Relaxed structures: Ta3Mo3Al2C4

The amount of Si in Ta3Mo3Al2C4 was varied, by putting it in place of one Al atom (site 1 of 2) in cells of 36 and 24 atoms. In each cell the atoms and the lattice relaxed.

Ta3Mo3Al2C4 (P3m1), relaxed in PBEsol (VASP):
{"group": "P3m1", "cell": {"a": 3.054, "c": 18.785}, "sites": [["Al", "1a", 0, 0, 0.2549], ["Al", "1a", 0, 0, 0.7519], ["C", "1b", "1/3", "2/3", 0.5671], ["C", "1b", "1/3", "2/3", 0.9279], ["C", "1c", "2/3", "1/3", 0.0682], ["C", "1c", "2/3", "1/3", 0.4294], ["Mo", "1a", 0, 0, 0.4996], ["Mo", "1b", "1/3", "2/3", 0.3689], ["Mo", "1c", "2/3", "1/3", 0.8667], ["Ta", "1a", 0, 0, 0.9987], ["Ta", "1b", "1/3", "2/3", 0.1358], ["Ta", "1c", "2/3", "1/3", 0.631]]}

Si substituting for Al (site 1 of 2) in Ta3Mo3Al2C4 (P3m1), 16.7% Si, relaxed in PBEsol (VASP):
{"group": "P31m", "cell": {"a": 5.305, "c": 18.591}, "sites": [["Al", "1a", 0, 0, 0.248], ["Al", "2b", "1/3", "2/3", 0.2481], ["Al", "2b", "1/3", "2/3", 0.7442], ["C", "3c", 0, 0.3304, 0.4345], ["C", "3c", 0, 0.3332, 0.0711], ["C", "3c", 0, 0.6555, 0.5732], ["C", "3c", 0, 0.6659, 0.9295], ["Mo", "1a", 0, 0, 0.5069], ["Mo", "2b", "1/3", "2/3", 0.5014], ["Mo", "3c", 0, 0.3136, 0.6331], ["Mo", "3c", 0, 0.6662, 0.1322], ["Si", "1a", 0, 0, 0.7447], ["Ta", "1a", 0, 0, 0.0004], ["Ta", "2b", "1/3", "2/3", 0.9996], ["Ta", "3c", 0, 0.3282, 0.861], ["Ta", "3c", 0, 0.6676, 0.3698]]}

Si substituting for Al (site 1 of 2) in Ta3Mo3Al2C4 (P3m1), 25% Si, relaxed in PBEsol (VASP):
24
Lattice="0 2.6546 1.5326 0 -2.6546 1.5326 36.9867 0 0" pbc="T T T"
Ta 0.136 0 0
Si 4.734 0 0
Mo 9.055 0 0
Al 13.785 0 0
Ta 18.41 0 0
Al 23.212 0 0
Mo 27.789 0 0
Al 32.519 0 0
Ta 2.726 -0.885 1.533
Mo 6.589 -0.885 1.533
C 10.334 -0.885 1.533
C 17.083 -0.885 1.533
Ta 20.98 -0.885 1.533
Mo 25.35 -0.885 1.533
C 29.056 -0.885 1.533
C 35.804 -0.885 1.533
C 1.446 0.885 1.533
C 7.77 0.885 1.533
Ta 11.517 0.885 1.533
Mo 15.939 0.885 1.533
C 19.713 0.885 1.533
C 26.477 0.885 1.533
Ta 30.253 0.885 1.533
Mo 34.673 0.885 1.533
